Relaxed structures: PbCd4S3Se2

In PbCd4S3Se2, every Cd atom was replaced by Mg, Zn or Hg. Each began in the structure of PbCd4S3Se2, and the atoms and the lattice relaxed within its symmetry.

PbCd4S3Se2 (I4mm), unstable to distortion according to a learned potential, relaxed in PBEsol (VASP):
{"group": "I4mm", "cell": {"a": 3.997, "c": 27.688}, "sites": [["Cd", "2a", 0, 0, 0.0014], ["Cd", "2a", 0, 0, 0.1925], ["Cd", "2a", 0, 0, 0.4062], ["Cd", "2a", 0, 0, 0.5951], ["Pb", "2a", 0, 0, 0.8037], ["S", "2a", 0, 0, 0.0959], ["S", "2a", 0, 0, 0.5008], ["S", "2a", 0, 0, 0.9066], ["Se", "2a", 0, 0, 0.303], ["Se", "2a", 0, 0, 0.6947]]}

PbMg4S3Se2 (I4mm), relaxed in PBEsol (VASP):
{"group": "I4mm", "cell": {"a": 3.699, "c": 31.224}, "sites": [["Mg", "2a", 0, 0, 0.0013], ["Mg", "2a", 0, 0, 0.167], ["Mg", "2a", 0, 0, 0.4214], ["Mg", "2a", 0, 0, 0.5868], ["Pb", "2a", 0, 0, 0.792], ["S", "2a", 0, 0, 0.0887], ["S", "2a", 0, 0, 0.5067], ["S", "2a", 0, 0, 0.922], ["Se", "2a", 0, 0, 0.3323], ["Se", "2a", 0, 0, 0.6817]]}

PbZn4S3Se2 (I4mm), unstable to distortion according to a learned potential, relaxed in PBEsol (VASP):
{"group": "I4mm", "cell": {"a": 3.515, "c": 32.6}, "sites": [["Pb", "2a", 0, 0, 0.7901], ["S", "2a", 0, 0, 0.0957], ["S", "2a", 0, 0, 0.5096], ["S", "2a", 0, 0, 0.9238], ["Se", "2a", 0, 0, 0.3348], ["Se", "2a", 0, 0, 0.6899], ["Zn", "2a", 0, 0, 0.1665], ["Zn", "2a", 0, 0, 0.413], ["Zn", "2a", 0, 0, 0.5813], ["Zn", "2a", 0, 0, 0.9952]]}

PbHg4S3Se2 (I4mm), unstable to distortion according to a learned potential, relaxed in PBEsol (VASP):
{"group": "I4mm", "cell": {"a": 4.042, "c": 27.66}, "sites": [["Hg", "2a", 0, 0, 0.0011], ["Hg", "2a", 0, 0, 0.1934], ["Hg", "2a", 0, 0, 0.4058], ["Hg", "2a", 0, 0, 0.5953], ["Pb", "2a", 0, 0, 0.8044], ["S", "2a", 0, 0, 0.0951], ["S", "2a", 0, 0, 0.5005], ["S", "2a", 0, 0, 0.9061], ["Se", "2a", 0, 0, 0.3029], ["Se", "2a", 0, 0, 0.6955]]}

PbMg4S3Se2 (I4mm), held on the lattice of PbCd4S3Se2, relaxed in r2SCAN (VASP):
{"group": "I4mm", "cell": {"a": 4.046, "c": 27.918}, "sites": [["Mg", "2a", 0, 0, 0.0007], ["Mg", "2a", 0, 0, 0.1794], ["Mg", "2a", 0, 0, 0.4121], ["Mg", "2a", 0, 0, 0.5909], ["Pb", "2a", 0, 0, 0.8062], ["S", "2a", 0, 0, 0.0916], ["S", "2a", 0, 0, 0.5025], ["S", "2a", 0, 0, 0.9123], ["Se", "2a", 0, 0, 0.3168], ["Se", "2a", 0, 0, 0.6875]]}

PbMg4S3Se2 (I4mm), held on the lattice of PbCd4S3Se2, relaxed in PBEsol (VASP):
{"group": "I4mm", "cell": {"a": 3.997, "c": 27.688}, "sites": [["Mg", "2a", 0, 0, 0.001], ["Mg", "2a", 0, 0, 0.1836], ["Mg", "2a", 0, 0, 0.4101], ["Mg", "2a", 0, 0, 0.592], ["Pb", "2a", 0, 0, 0.8047], ["S", "2a", 0, 0, 0.0934], ["S", "2a", 0, 0, 0.5022], ["S", "2a", 0, 0, 0.9108], ["Se", "2a", 0, 0, 0.3122], ["Se", "2a", 0, 0, 0.6899]]}
